Relaxed structures: HfNi

The outermost plane of Hf on both faces of a (001) film of HfNi was replaced by Ti or Zr. The film has 10 atoms in its cell. They relaxed, at the in-plane lattice that an earlier step gave it.

A (001) film of HfNi, about 10 Å thick, relaxed in PBE (GPAW):
10
Lattice="5.1732 0 0 -1.0263 3.0927 0 0 0 21.1363" pbc="T T F"
Ni 3.877 1.286 6.541
Hf 1.265 0.42 6.606
Ni 0.29 1.813 8.519
Hf 2.839 2.659 8.491
Hf 1.319 0.438 10.568
Ni 3.911 1.298 10.568
Ni 0.29 1.813 12.617
Hf 2.839 2.659 12.645
Hf 1.265 0.42 14.531
Ni 3.877 1.286 14.596

A (001) film of HfNi, about 10 Å thick, with Ti for the outermost Hf, relaxed in PBE (GPAW):
10
Lattice="5.1732 0 0 -1.0263 3.0927 0 0 0 21.0246" pbc="T T F"
Ni 3.89 1.291 6.543
Ti 1.244 0.413 6.724
Ni 0.295 1.814 8.45
Hf 2.832 2.656 8.446
Hf 1.322 0.439 10.512
Ni 3.926 1.303 10.512
Ni 0.295 1.814 12.575
Hf 2.832 2.656 12.579
Ti 1.244 0.413 14.3
Ni 3.89 1.291 14.482

A (001) film of HfNi, about 10 Å thick, with Zr for the outermost Hf, relaxed in PBE (GPAW):
10
Lattice="5.1732 0 0 -1.0263 3.0927 0 0 0 21.0246" pbc="T T F"
Zr 1.267 0.42 6.515
Ni 3.875 1.286 6.494
Hf 2.839 2.659 8.445
Ni 0.287 1.812 8.452
Hf 1.318 0.437 10.512
Ni 3.916 1.299 10.512
Ni 0.287 1.812 12.572
Hf 2.839 2.659 12.58
Zr 1.267 0.42 14.509
Ni 3.875 1.286 14.531
